Relaxed structures: PdNi2P

Films of PdNi2P were cut with (001) or (010) faces. Each has the bulk's composition, and bare surfaces. Indices refer to the conventional cell of the ordered crystal (Cmcm). The in-plane lattice was held at the bulk's, and all atoms relaxed.

The (010) surface of PdNi2P (Cmcm), 8.3 Å film, relaxed in r2SCAN:
16
Lattice="6.4832 0 0 0 3.4613 0 0 0 20.4163" pbc="T T F"
Pd 4.862 1.731 6.61
Ni 0.373 0 7.305
Ni 2.869 0 7.305
P 1.621 1.731 7.716
P 4.862 0 8.258
Ni 3.553 1.731 8.986
Ni 6.171 1.731 8.986
Pd 1.621 0 9.803
Pd 4.862 0 10.613
Ni 0.312 1.731 11.431
Ni 2.93 1.731 11.431
P 1.621 0 12.158
P 4.862 1.731 12.701
Ni 3.614 0 13.111
Ni 6.11 0 13.111
Pd 1.621 1.731 13.807

The (010) surface of PdNi2P (Cmcm), 8.3 Å film, relaxed in PBEsol:
16
Lattice="6.4889 0 0 0 3.4465 0 0 0 20.4163" pbc="T T F"
Pd 4.867 1.723 6.66
Ni 0.372 0 7.322
Ni 2.872 0 7.322
P 1.622 1.723 7.765
P 4.867 0 8.28
Ni 3.562 1.723 9.009
Ni 6.172 1.723 9.009
Pd 1.622 0 9.785
Pd 4.867 0 10.632
Ni 0.317 1.723 11.408
Ni 2.927 1.723 11.408
P 1.622 0 12.136
P 4.867 1.723 12.651
Ni 3.616 0 13.094
Ni 6.117 0 13.094
Pd 1.622 1.723 13.757
